Relaxed structures: Fe2PtPd

Films of Fe2PtPd with (110) faces were cut to different thicknesses. Each has the bulk's composition, and bare surfaces. The in-plane lattice was held at the bulk's, and all atoms relaxed.

The (110) surface of Fe2PtPd (P4/mmm), 3.8 Å film, spin-polarized, relaxed in PBE (VASP):
8
Lattice="7.5288 0 0 0 3.8455 0 0 0 14.9228" pbc="T T F"
Pd 0 0 6.503
Pt 3.764 0 6.497
Fe 1.921 1.923 6.636
Fe 5.608 1.923 6.636
Fe 1.921 0 8.287
Fe 5.608 0 8.287
Pd 0 1.923 8.42
Pt 3.764 1.923 8.426

The (110) surface of Fe2PtPd (P4/mmm), 5.8 Å film, spin-polarized, relaxed in PBE (VASP):
12
Lattice="7.5288 0 0 0 3.8455 0 0 0 16.8456" pbc="T T F"
Pd 0 0 6.482
Pt 3.764 0 6.526
Fe 1.932 1.923 6.597
Fe 5.597 1.923 6.597
Fe 1.868 0 8.423
Fe 5.661 0 8.423
Pd 0 1.923 8.423
Pt 3.764 1.923 8.423
Fe 1.932 1.923 10.249
Fe 5.597 1.923 10.249
Pt 3.764 0 10.32
Pd 0 0 10.364

The (110) surface of Fe2PtPd (P4/mmm), 7.7 Å film, spin-polarized, relaxed in PBE (VASP):
16
Lattice="7.5288 0 0 0 3.8455 0 0 0 18.7684" pbc="T T F"
Pd 0 0 6.462
Pt 3.764 0 6.525
Fe 1.945 1.923 6.608
Fe 5.584 1.923 6.608
Fe 1.863 0 8.384
Fe 5.666 0 8.384
Pd 0 1.923 8.395
Pt 3.764 1.923 8.442
Pt 3.764 0 10.327
Pd 0 0 10.374
Fe 1.863 1.923 10.384
Fe 5.666 1.923 10.384
Fe 1.945 0 12.161
Fe 5.584 0 12.161
Pt 3.764 1.923 12.244
Pd 0 1.923 12.306
